Relaxed structures: CrPt12Sn3

In CrPt12Sn3, one Pt atom in 24 (site 2 of 5) was replaced by Co, Ni or Ir. All runs used one cell of 32 atoms, in which the atoms and the lattice relaxed.

CrPt12Sn3 (P4/mmm), spin-polarized, relaxed in r2SCAN:
{"group": "P4/mmm", "cell": {"a": 3.991, "c": 16.015}, "sites": [["Cr", "1a", 0, 0, 0], ["Pt", "1c", 0.5, 0.5, 0], ["Pt", "1d", 0.5, 0.5, 0.5], ["Pt", "2h", 0.5, 0.5, 0.2474], ["Pt", "4i", 0, 0.5, 0.1191], ["Pt", "4i", 0, 0.5, 0.373], ["Sn", "1b", 0, 0, 0.5], ["Sn", "2g", 0, 0, 0.2438]]}

Co substituting for Pt (site 2 of 5) in CrPt12Sn3 (P4/mmm), 1 in 24, spin-polarized, relaxed in PBEsol:
{"group": "I4/mmm", "cell": {"a": 5.59, "c": 31.824}, "sites": [["Co", "2b", 0, 0, 0.5], ["Cr", "4d", 0, 0.5, 0.25], ["Pt", "2a", 0, 0, 0], ["Pt", "4e", 0, 0, 0.1267], ["Pt", "4e", 0, 0, 0.2499], ["Pt", "4e", 0, 0, 0.3739], ["Pt", "16m", 0.2482, 0.2482, 0.4381], ["Pt", "16m", 0.2497, 0.2497, 0.309], ["Sn", "4c", 0, 0.5, 0], ["Sn", "8g", 0, 0.5, 0.1269]]}

Co substituting for Pt (site 2 of 5) in CrPt12Sn3 (P4/mmm), 1 in 24, spin-polarized, relaxed in r2SCAN (doubtful):
{"group": "I4/mmm", "cell": {"a": 5.629, "c": 32.011}, "sites": [["Co", "2b", 0, 0, 0.5], ["Cr", "4d", 0, 0.5, 0.25], ["Pt", "2a", 0, 0, 0], ["Pt", "4e", 0, 0, 0.1262], ["Pt", "4e", 0, 0, 0.2499], ["Pt", "4e", 0, 0, 0.3753], ["Pt", "16m", 0.2487, 0.2487, 0.4387], ["Pt", "16m", 0.2494, 0.2494, 0.3099], ["Sn", "4c", 0, 0.5, 0], ["Sn", "8g", 0, 0.5, 0.1274]]}

Ni substituting for Pt (site 2 of 5) in CrPt12Sn3 (P4/mmm), 1 in 24, spin-polarized, relaxed in PBEsol:
{"group": "I4/mmm", "cell": {"a": 5.598, "c": 31.748}, "sites": [["Cr", "4d", 0, 0.5, 0.25], ["Ni", "2b", 0, 0, 0.5], ["Pt", "2a", 0, 0, 0], ["Pt", "4e", 0, 0, 0.1264], ["Pt", "4e", 0, 0, 0.25], ["Pt", "4e", 0, 0, 0.3739], ["Pt", "16m", 0.2479, 0.2479, 0.438], ["Pt", "16m", 0.2499, 0.2499, 0.3091], ["Sn", "4c", 0, 0.5, 0], ["Sn", "8g", 0, 0.5, 0.127]]}

Ni substituting for Pt (site 2 of 5) in CrPt12Sn3 (P4/mmm), 1 in 24, spin-polarized, relaxed in r2SCAN:
{"group": "I4/mmm", "cell": {"a": 5.63, "c": 31.925}, "sites": [["Cr", "4d", 0, 0.5, 0.25], ["Ni", "2b", 0, 0, 0.5], ["Pt", "2a", 0, 0, 0], ["Pt", "4e", 0, 0, 0.1256], ["Pt", "4e", 0, 0, 0.25], ["Pt", "4e", 0, 0, 0.3747], ["Pt", "16m", 0.2477, 0.2477, 0.4383], ["Pt", "16m", 0.2499, 0.2499, 0.3099], ["Sn", "4c", 0, 0.5, 0], ["Sn", "8g", 0, 0.5, 0.1272]]}

Ir substituting for Pt (site 2 of 5) in CrPt12Sn3 (P4/mmm), 1 in 24, spin-polarized, relaxed in PBEsol:
{"group": "I4/mmm", "cell": {"a": 5.6, "c": 31.893}, "sites": [["Cr", "4d", 0, 0.5, 0.25], ["Ir", "2b", 0, 0, 0.5], ["Pt", "2a", 0, 0, 0], ["Pt", "4e", 0, 0, 0.1268], ["Pt", "4e", 0, 0, 0.2499], ["Pt", "4e", 0, 0, 0.3728], ["Pt", "16m", 0.2494, 0.2494, 0.4367], ["Pt", "16m", 0.25, 0.25, 0.3088], ["Sn", "4c", 0, 0.5, 0], ["Sn", "8g", 0, 0.5, 0.1276]]}

Ir substituting for Pt (site 2 of 5) in CrPt12Sn3 (P4/mmm), 1 in 24, spin-polarized, relaxed in r2SCAN:
{"group": "I4/mmm", "cell": {"a": 5.631, "c": 32.085}, "sites": [["Cr", "4d", 0, 0.5, 0.25], ["Ir", "2b", 0, 0, 0.5], ["Pt", "2a", 0, 0, 0], ["Pt", "4e", 0, 0, 0.1261], ["Pt", "4e", 0, 0, 0.2499], ["Pt", "4e", 0, 0, 0.3737], ["Pt", "16m", 0.2494, 0.2494, 0.437], ["Pt", "16m", 0.2499, 0.2499, 0.3096], ["Sn", "4c", 0, 0.5, 0], ["Sn", "8g", 0, 0.5, 0.1277]]}
